Relaxed structures: SnBiSbTe4

In SnBiSbTe4, one Bi atom in 4 was replaced by Ge or Zr. All runs used one cell of 28 atoms, in which the atoms and the lattice relaxed.

Ge substituting for Bi in SnBiSbTe4 (R3m), 1 in 4, relaxed in rev-vdW-DF2 (VASP):
{"group": "R3m", "cell": {"a": 8.711, "c": 41.675}, "sites": [["Bi", "9b", 0.1668, 0.3335, 0.2608], ["Ge", "3a", 0, 0, 0.9295], ["Sb", "3a", 0, 0, 0.0756], ["Sb", "9b", 0.0016, 0.5008, 0.0723], ["Sn", "3a", 0, 0, 0.5039], ["Sn", "9b", 0.0012, 0.5006, 0.4987], ["Te", "3a", 0, 0, 0.2106], ["Te", "3a", 0, 0, 0.3645], ["Te", "3a", 0, 0, 0.6365], ["Te", "3a", 0, 0, 0.7866], ["Te", "9b", 0.0165, 0.5082, 0.6344], ["Te", "9b", 0.168, 0.336, 0.6994], ["Te", "9b", 0.1682, 0.3364, 0.1206], ["Te", "9b", 0.1705, 0.3409, 0.5447]]}
